Relaxed structures: Sn2SeTe

In a sheet of Sn2SeTe, every Sn atom was replaced by Cd or Pb. Each began in the structure of Sn2SeTe, and the atoms and the in-plane lattice relaxed within its symmetry.

A sheet of Sn2SeTe, relaxed in vdW-DF3-opt2 (Quantum ESPRESSO):
4
Lattice="4.3851 0 0 0 4.5254 0 0 0 16.0297" pbc="T T F"
Sn 0 0.621 6.541
Se 2.193 3.244 6.563
Sn 2.193 3.09 9.275
Te 0 0.953 9.454

A sheet of Sn2SeTe, relaxed in LDA (GPAW):
4
Lattice="4.2998 0 0 0 4.3606 0 0 0 16.0297" pbc="T T F"
Sn 0 0.659 6.59
Se 2.15 3.086 6.562
Sn 2.15 2.993 9.223
Te 0 0.883 9.458

A sheet of Cd2SeTe, unstable to distortion according to a learned potential, relaxed in PBEsol (VASP):
4
Lattice="3.9695 0 0 0 3.9695 0 0 0 15.962" pbc="T T F"
Se 1.985 2.727 6.254
Cd 0 0.742 6.763
Cd 1.985 2.727 8.957
Te 0 0.742 9.74

A sheet of Cd2SeTe, unstable to distortion according to a learned potential, relaxed in LDA (GPAW):
4
Lattice="3.9124 0 0 0 3.9127 0 0 0 15.962" pbc="T T F"
Se 1.956 2.688 6.286
Cd 0 0.731 6.763
Cd 1.956 2.688 8.954
Te 0 0.731 9.711

A sheet of Cd2SeTe, unstable to distortion according to a learned potential, relaxed in r2SCAN (VASP):
4
Lattice="4.0295 0 0 0 4.0295 0 0 0 15.962" pbc="T T F"
Se 2.015 2.768 6.268
Cd 0 0.753 6.733
Cd 2.015 2.768 8.997
Te 0 0.753 9.716

A sheet of Pb2SeTe, relaxed in vdW-DF3-opt2 (Quantum ESPRESSO):
4
Lattice="4.4912 0 0 0 4.5293 0 0 0 15.9808" pbc="T T F"
Se 2.246 3.19 6.424
Pb 0 0.717 6.533
Pb 2.246 3.119 9.243
Te 0 0.889 9.55

A sheet of Pb2SeTe, relaxed in LDA (GPAW):
4
Lattice="4.397 0 0 0 4.4078 0 0 0 15.9808" pbc="T T F"
Se 2.198 3.075 6.455
Pb 0 0.742 6.558
Pb 2.198 3.035 9.22
Te 0 0.851 9.517

A sheet of Pb2SeTe, relaxed in r2SCAN (VASP):
4
Lattice="4.5055 0 0 0 4.6064 0 0 0 15.9808" pbc="T T F"
Pb 0 0.65 6.501
Se 2.253 3.292 6.48
Pb 2.253 3.171 9.28
Te 0 0.938 9.49

A sheet of Pb2SeTe, held on the lattice of Sn2SeTe, relaxed in PBEsol (VASP):
4
Lattice="4.3515 0 0 0 4.4261 0 0 0 16.0297" pbc="T T F"
Se 2.176 3.04 6.418
Pb 0 0.827 6.586
Pb 2.176 3.04 9.224
Te 0 0.827 9.604

A sheet of Pb2SeTe, held on the lattice of Sn2SeTe, relaxed in LDA (GPAW):
4
Lattice="4.3002 0 0 0 4.3612 0 0 0 16.0297" pbc="T T F"
Se 2.15 2.996 6.444
Pb 0 0.815 6.591
Pb 2.15 2.996 9.219
Te 0 0.815 9.579

A sheet of Pb2SeTe, held on the lattice of Sn2SeTe, relaxed in r2SCAN (VASP):
4
Lattice="4.3346 0 0 0 4.7226 0 0 0 16.0297" pbc="T T F"
Pb 0 0.883 6.542
Se 2.167 3.244 6.482
Pb 2.167 3.244 9.277
Te 0 0.883 9.531
